Relaxed structures: Ti2Co2NiAl

In Ti2Co2NiAl, a fraction x of the Ti atoms was replaced by Nb. Every composition used one cell of 12 atoms with 4 of these sites, and the atoms and the lattice relaxed.

Ti2Co2NiAl (P2/m), relaxed in r2SCAN (our DFT code):
{"group": "P2/m", "cell": {"a": 4.123, "b": 2.87, "c": 6.7, "beta": 107.84}, "sites": [["Al", "1d", 0.5, 0, 0], ["Co", "2n", 0.325, 0.5, 0.6507], ["Ni", "1b", 0, 0.5, 0], ["Ti", "2m", 0.1639, 0, 0.3276]]}

Ti2Co2NiAl (P2/m), relaxed in PBEsol (our DFT code):
{"group": "P2/m", "cell": {"a": 4.1, "b": 2.866, "c": 6.663, "beta": 107.89}, "sites": [["Al", "1d", 0.5, 0, 0], ["Co", "2n", 0.3258, 0.5, 0.6517], ["Ni", "1b", 0, 0.5, 0], ["Ti", "2m", 0.1643, 0, 0.3287]]}

Ti2Co2NiAl (P2/m), relaxed in SG4 (VASP):
{"group": "P2/m", "cell": {"a": 4.101, "b": 2.869, "c": 6.661, "beta": 107.91}, "sites": [["Al", "1d", 0.5, 0, 0], ["Co", "2n", 0.326, 0.5, 0.6522], ["Ni", "1b", 0, 0.5, 0], ["Ti", "2m", 0.1644, 0, 0.3288]]}

Ti2Co2NiAl (P2/m), relaxed in HSE06 (our DFT code):
{"group": "P2/m", "cell": {"a": 4.117, "b": 2.831, "c": 6.769, "beta": 107.7}, "sites": [["Al", "1d", 0.5, 0, 0], ["Co", "2n", 0.321, 0.5, 0.6419], ["Ni", "1b", 0, 0.5, 0], ["Ti", "2m", 0.1631, 0, 0.3263]]}

Ti3NbCo4Ni2Al2 (Cm), relaxed in PBEsol (our DFT code):
{"group": "Cm", "cell": {"a": 8.283, "b": 5.727, "c": 6.755, "beta": 108.29}, "sites": [["Al", "2a", 0.241, 0, 0.002], ["Al", "2a", 0.2427, 0.5, 0.0017], ["Co", "4b", 0.1697, 0.2518, 0.6434], ["Co", "4b", 0.343, 0.2492, 0.346], ["Nb", "2a", 0.4242, 0, 0.6739], ["Ni", "4b", 0.4854, 0.2513, 0.0083], ["Ti", "2a", 0.0837, 0, 0.3275], ["Ti", "2a", 0.0875, 0.5, 0.3255], ["Ti", "2a", 0.4245, 0.5, 0.6741]]}

Ti3NbCo4Ni2Al2 (Cm), relaxed in SG4 (VASP):
{"group": "Cm", "cell": {"a": 8.274, "b": 5.74, "c": 6.749, "beta": 108.24}, "sites": [["Al", "2a", 0.2424, 0, 0.0018], ["Al", "2a", 0.2439, 0.5, 0.0012], ["Co", "4b", 0.1686, 0.2517, 0.6445], ["Co", "4b", 0.3418, 0.249, 0.3457], ["Nb", "2a", 0.4231, 0, 0.6734], ["Ni", "4b", 0.4881, 0.2511, 0.008], ["Ti", "2a", 0.083, 0, 0.3277], ["Ti", "2a", 0.087, 0.5, 0.3258], ["Ti", "2a", 0.4236, 0.5, 0.6738]]}

TiNbCo2NiAl (C2/m), relaxed in PBEsol (our DFT code):
{"group": "C2/m", "cell": {"a": 8.468, "b": 5.494, "c": 6.905, "beta": 108.13}, "sites": [["Al", "2a", 0, 0, 0], ["Al", "2b", 0, 0.5, 0], ["Co", "8j", 0.0561, 0.2515, 0.3092], ["Nb", "4i", 0.1835, 0.5, 0.6537], ["Ni", "4e", 0.25, 0.25, 0], ["Ti", "4i", 0.1735, 0, 0.6614]]}

TiNbCo2NiAl (C2/m), relaxed in SG4 (VASP):
{"group": "C2/m", "cell": {"a": 8.458, "b": 5.506, "c": 6.892, "beta": 107.89}, "sites": [["Al", "2a", 0, 0, 0], ["Al", "2b", 0, 0.5, 0], ["Co", "8j", 0.0573, 0.2514, 0.3097], ["Nb", "4i", 0.1828, 0.5, 0.6543], ["Ni", "4e", 0.25, 0.25, 0], ["Ti", "4i", 0.1732, 0, 0.6615]]}

TiNbCo2NiAl (C2/m), relaxed in HSE06 (our DFT code):
{"group": "C2/m", "cell": {"a": 8.206, "b": 5.571, "c": 7.023, "beta": 106.97}, "sites": [["Al", "2a", 0, 0, 0], ["Al", "2b", 0, 0.5, 0], ["Co", "8j", 0.0724, 0.2534, 0.2888], ["Nb", "4i", 0.1691, 0.5, 0.6498], ["Ni", "4e", 0.25, 0.25, 0], ["Ti", "4i", 0.1593, 0, 0.6623]]}

TiNb3Co4Ni2Al2 (Cm), relaxed in PBEsol (our DFT code):
{"group": "Cm", "cell": {"a": 8.464, "b": 5.461, "c": 7.025, "beta": 107.66}, "sites": [["Al", "2a", 0.2502, 0.5, 0.002], ["Al", "2a", 0.2505, 0, 0.0011], ["Co", "4b", 0.1778, 0.2524, 0.7064], ["Co", "4b", 0.3235, 0.2497, 0.2986], ["Nb", "2a", 0.0861, 0.5, 0.3465], ["Nb", "2a", 0.4091, 0, 0.6485], ["Nb", "2a", 0.4167, 0.5, 0.6477], ["Ni", "4b", 0.0003, 0.249, 0.0014], ["Ti", "2a", 0.0842, 0, 0.3413]]}

TiNb3Co4Ni2Al2 (Cm), relaxed in SG4 (VASP):
{"group": "Cm", "cell": {"a": 8.561, "b": 5.446, "c": 7.038, "beta": 109.42}, "sites": [["Al", "2a", 0.2489, 0.5, 0.0017], ["Al", "2a", 0.2492, 0, 0.0005], ["Co", "4b", 0.1956, 0.2518, 0.699], ["Co", "4b", 0.3055, 0.2497, 0.3042], ["Nb", "2a", 0.071, 0.5, 0.3444], ["Nb", "2a", 0.4258, 0, 0.653], ["Nb", "2a", 0.431, 0.5, 0.6491], ["Ni", "4b", 0.4991, 0.2516, 0.0016], ["Ti", "2a", 0.0736, 0, 0.3418]]}

Nb2Co2NiAl (P2/m), relaxed in r2SCAN (our DFT code):
{"group": "P2/m", "cell": {"a": 4.294, "b": 2.73, "c": 7.102, "beta": 107.54}, "sites": [["Al", "1d", 0.5, 0, 0], ["Co", "2n", 0.3537, 0.5, 0.7084], ["Nb", "2m", 0.1752, 0, 0.3496], ["Ni", "1b", 0, 0.5, 0]]}

Nb2Co2NiAl (P2/m), relaxed in PBEsol (our DFT code):
{"group": "P2/m", "cell": {"a": 4.287, "b": 2.718, "c": 7.056, "beta": 107.65}, "sites": [["Al", "1d", 0.5, 0, 0], ["Co", "2n", 0.3527, 0.5, 0.7062], ["Nb", "2m", 0.1759, 0, 0.3513], ["Ni", "1b", 0, 0.5, 0]]}

Nb2Co2NiAl (P2/m), relaxed in SG4 (VASP):
{"group": "P2/m", "cell": {"a": 4.286, "b": 2.72, "c": 7.051, "beta": 107.67}, "sites": [["Al", "1d", 0.5, 0, 0], ["Co", "2n", 0.3525, 0.5, 0.7056], ["Nb", "2m", 0.1757, 0, 0.351], ["Ni", "1b", 0, 0.5, 0]]}
